Relaxed structures: TaNbN2

Biaxial strain was applied to TaNbN2 in the (100) plane. Positive strain is tensile. Indices refer to the conventional cell of the ordered crystal (Imm2). On the hexagonal axes of the simpler crystal in which Nb and Ta aren't told apart, (100) is of the type {11-20}. The atoms and the rest of the lattice relaxed, so that the only stress is the imposed one.

TaNbN2 (Imm2), -1% biaxial strain in the (100) plane, relaxed in PBEsol (VASP):
{"group": "Imm2", "cell": {"a": 2.948, "b": 5.673, "c": 5.023}, "sites": [["N", "4d", 0, 0.2491, 0.3329], ["Nb", "2a", 0, 0, 0.6678], ["Ta", "2b", 0, 0.5, 0.6664]]}

TaNbN2 (Imm2), -2% biaxial strain in the (100) plane, relaxed in PBEsol (VASP):
{"group": "Imm2", "cell": {"a": 2.968, "b": 5.616, "c": 4.973}, "sites": [["N", "4d", 0, 0.2492, 0.3323], ["Nb", "2a", 0, 0, 0.6684], ["Ta", "2b", 0, 0.5, 0.667]]}

TaNbN2 (Imm2), -3% biaxial strain in the (100) plane, relaxed in PBEsol (VASP):
{"group": "Imm2", "cell": {"a": 2.989, "b": 5.558, "c": 4.922}, "sites": [["N", "4d", 0, 0.2493, 0.3315], ["Nb", "2a", 0, 0, 0.6691], ["Ta", "2b", 0, 0.5, 0.6679]]}

TaNbN2 (Imm2), -3% biaxial strain in the (100) plane, other dimensions held, relaxed in PBEsol (VASP):
{"group": "Imm2", "cell": {"a": 2.93, "b": 5.558, "c": 4.922}, "sites": [["N", "4d", 0, 0.2493, 0.3322], ["Nb", "2a", 0, 0, 0.6685], ["Ta", "2b", 0, 0.5, 0.6672]]}
